Crystal record: PdAgB2F8 (P-3m1)

The starting structure is a calculated one from the Alexandria database (agm004896341).

Method
VASP relaxed the cell in r2SCAN, with PBE PAW potentials (B, F, Pd, Ag), a 520 eV cutoff, Gaussian smearing of 0.1 eV. A copy was also relaxed with PBEsol (GPAW), the machine-learned potential SevenNet-l3i5 and mBEEF (VASP).

Computing times, on virtual CPUs of a shared Intel Xeon server
Method | k-points | One run
r2SCAN (VASP) | 7×7×4 | not given
r2SCAN (GPAW) | 7×7×4 | 8.3 min on 8 CPUs
PBEsol (GPAW) | 7×7×4 | 2.4 min on 2 CPUs
mBEEF (VASP) | 7×7×4 | not given
SevenNet-l3i5 | n/a | under 1 s on 1 CPU
One run is the wall time to compute the 12-atom cell from scratch, at fixed geometry with those k-points, plus any analysis of its bands, orbitals and charges, which differs between methods.

A machine-learned potential finds that this structure, once disturbed, distorts and gains at least 30 meV per atom. mBEEF is a meta-GGA that was fitted to molecules, solids and adsorption together. The density of states is a broadened average over interpolated bands, and can be 20% or more from the value at the Fermi level itself.

Structure
The crystal is trigonal (P-3m1). Its primitive cell in extended XYZ format, in Å:
12
Lattice="5.1453 0 0 -2.5726 4.4559 0 0 0 7.4065" pbc="T T T"
B 0 2.971 1.453
B 2.573 1.485 5.954
F 0 2.971 0.062
F 2.573 1.485 7.344
F -1.152 3.635 1.931
F 3.724 0.82 5.475
F 0 1.641 1.931
F 2.573 2.815 5.475
F 1.152 3.635 1.931
F 1.421 0.82 5.475
Pd 0 0 3.703
Ag 0 0 0

Properties
Property | r2SCAN | PBEsol | SevenNet-l3i5 | mBEEF
Formation energy (eV/atom) | −2.292 | −2.061 | n/a | n/a
Volume per atom (Å³) | 14.15 | 14.21 | 15.04 | 15.07
Density of states within 0.4 eV of E_F (states/eV per atom) | 0.52 | 0.64 | n/a | 0.49

It has no band gap in r2SCAN, and the states at the Fermi level are mainly Pd d. The hybrid HSE06 in the program VASP has no result, as it failed a test of convergence.

Stability
At 0 K, SevenNet-l3i5 finds it unstable against strain.